Relaxed structures: ScGaB2N4

A uniaxial stress strained ScGaB2N4 along [010]. Positive strain is tensile. Indices refer to the conventional cell of the ordered crystal (Amm2). The atoms and the rest of the lattice relaxed, so that the only stress is the imposed one.

ScGaB2N4 (Amm2), relaxed in AM05 (VASP):
{"group": "Amm2", "cell": {"a": 2.865, "b": 5.654, "c": 8.831}, "sites": [["B", "4e", 0.5, 0.2448, 0.7497], ["Ga", "2a", 0, 0, 0.9966], ["N", "2b", 0.5, 0, 0.1462], ["N", "2b", 0.5, 0, 0.6625], ["N", "4d", 0, 0.2495, 0.8451], ["Sc", "2a", 0, 0, 0.505]]}

ScGaB2N4 (Amm2), -0.5% uniaxial strain along [010], relaxed in PBEsol (Quantum ESPRESSO):
{"group": "Amm2", "cell": {"a": 2.866, "b": 5.621, "c": 8.851}, "sites": [["B", "4e", 0.5, 0.2453, 0.7495], ["Ga", "2a", 0, 0, 0.9966], ["N", "2b", 0.5, 0, 0.1466], ["N", "2b", 0.5, 0, 0.6624], ["N", "4d", 0, 0.2495, 0.345], ["Sc", "2a", 0, 0, 0.5054]]}

ScGaB2N4 (Amm2), -0.5% uniaxial strain along [010], relaxed in AM05 (VASP):
{"group": "Amm2", "cell": {"a": 2.866, "b": 5.626, "c": 8.845}, "sites": [["B", "4e", 0.5, 0.2451, 0.7496], ["Ga", "2a", 0, 0, 0.9966], ["N", "2b", 0.5, 0, 0.1462], ["N", "2b", 0.5, 0, 0.6626], ["N", "4d", 0, 0.2499, 0.8451], ["Sc", "2a", 0, 0, 0.5053]]}

ScGaB2N4 (Amm2), +0.5% uniaxial strain along [010], relaxed in PBEsol (Quantum ESPRESSO):
{"group": "Amm2", "cell": {"a": 2.864, "b": 5.677, "c": 8.823}, "sites": [["B", "4e", 0.5, 0.2447, 0.7498], ["Ga", "2a", 0, 0, 0.9966], ["N", "2b", 0.5, 0, 0.1466], ["N", "2b", 0.5, 0, 0.6622], ["N", "4d", 0, 0.2497, 0.8452], ["Sc", "2a", 0, 0, 0.5047]]}

ScGaB2N4 (Amm2), +0.5% uniaxial strain along [010], relaxed in AM05 (VASP):
{"group": "Amm2", "cell": {"a": 2.864, "b": 5.683, "c": 8.816}, "sites": [["B", "4e", 0.5, 0.2445, 0.7499], ["Ga", "2a", 0, 0, 0.9966], ["N", "2b", 0.5, 0, 0.1462], ["N", "2b", 0.5, 0, 0.6624], ["N", "4d", 0, 0.249, 0.8452], ["Sc", "2a", 0, 0, 0.5046]]}

ScGaB2N4 (Amm2), +1% uniaxial strain along [010], relaxed in PBEsol (Quantum ESPRESSO):
{"group": "Amm2", "cell": {"a": 2.863, "b": 5.705, "c": 8.808}, "sites": [["B", "4e", 0.5, 0.2444, 0.7499], ["Ga", "2a", 0, 0, 0.9966], ["N", "2b", 0.5, 0, 0.1467], ["N", "2b", 0.5, 0, 0.6621], ["N", "4d", 0, 0.2492, 0.8452], ["Sc", "2a", 0, 0, 0.5043]]}

ScGaB2N4 (Amm2), +1% uniaxial strain along [010], relaxed in AM05 (VASP):
{"group": "Amm2", "cell": {"a": 2.863, "b": 5.711, "c": 8.801}, "sites": [["B", "4e", 0.5, 0.2441, 0.75], ["Ga", "2a", 0, 0, 0.9967], ["N", "2b", 0.5, 0, 0.1463], ["N", "2b", 0.5, 0, 0.6623], ["N", "4d", 0, 0.2485, 0.8453], ["Sc", "2a", 0, 0, 0.5042]]}

ScGaB2N4 (Amm2), +1% uniaxial strain along [010], other dimensions held, relaxed in PBEsol (Quantum ESPRESSO):
{"group": "Amm2", "cell": {"a": 2.865, "b": 5.705, "c": 8.837}, "sites": [["B", "4e", 0.5, 0.2442, 0.7499], ["Ga", "2a", 0, 0, 0.9967], ["N", "2b", 0.5, 0, 0.1466], ["N", "2b", 0.5, 0, 0.662], ["N", "4d", 0, 0.2493, 0.8453], ["Sc", "2a", 0, 0, 0.5043]]}

ScGaB2N4 (Amm2), +1% uniaxial strain along [010], other dimensions held, relaxed in AM05 (VASP):
{"group": "Amm2", "cell": {"a": 2.865, "b": 5.711, "c": 8.83}, "sites": [["B", "4e", 0.5, 0.244, 0.75], ["Ga", "2a", 0, 0, 0.9967], ["N", "2b", 0.5, 0, 0.1462], ["N", "2b", 0.5, 0, 0.6623], ["N", "4d", 0, 0.2486, 0.8453], ["Sc", "2a", 0, 0, 0.5042]]}
